Relaxed structures: Pd

Films of Pd with (110) faces were cut to different thicknesses. Each has the bulk's composition, and bare surfaces. The in-plane lattice was held at the bulk's, and all atoms relaxed.

The (110) surface of Pd (Fm-3m), 5.5 Å film, relaxed in PBEsol (GPAW):
4
Lattice="3.877 0 0 0 2.7414 0 0 0 17.1121" pbc="T T F"
Pd 1.938 1.371 6.576
Pd 0 0 7.819
Pd 1.938 1.371 9.294
Pd 0 0 10.537

The (110) surface of Pd (Fm-3m), 6.9 Å film, relaxed in PBEsol (GPAW):
5
Lattice="3.877 0 0 0 2.7414 0 0 0 18.4829" pbc="T T F"
Pd 1.938 1.371 6.59
Pd 0 0 7.828
Pd 1.938 1.371 9.241
Pd 0 0 10.655
Pd 1.938 1.371 11.892

The (110) surface of Pd (Fm-3m), 8.2 Å film, relaxed in PBEsol (GPAW):
6
Lattice="3.877 0 0 0 2.7414 0 0 0 19.8536" pbc="T T F"
Pd 1.938 1.371 6.581
Pd 0 0 7.824
Pd 1.938 1.371 9.253
Pd 0 0 10.6
Pd 1.938 1.371 12.03
Pd 0 0 13.273

The (110) surface of Pd (Fm-3m), 9.6 Å film, relaxed in PBEsol (GPAW):
7
Lattice="3.877 0 0 0 2.7414 0 0 0 21.2243" pbc="T T F"
Pd 1.938 1.371 6.584
Pd 0 0 7.827
Pd 1.938 1.371 9.251
Pd 0 0 10.612
Pd 1.938 1.371 11.973
Pd 0 0 13.398
Pd 1.938 1.371 14.64
